Relaxed structures: TiMoN

In TiMoN, every Mo atom was replaced by Al or Si. Each began in the structure of TiMoN, and the atoms and the lattice relaxed within its symmetry.

TiMoN (I-4m2), relaxed in PBE (VASP):
{"group": "I-4m2", "cell": {"a": 4.246, "c": 8.029}, "sites": [["Mo", "4e", 0, 0, 0.259], ["N", "2a", 0, 0, 0], ["N", "2c", 0, 0.5, 0.25], ["Ti", "4f", 0, 0.5, 0.51]]}
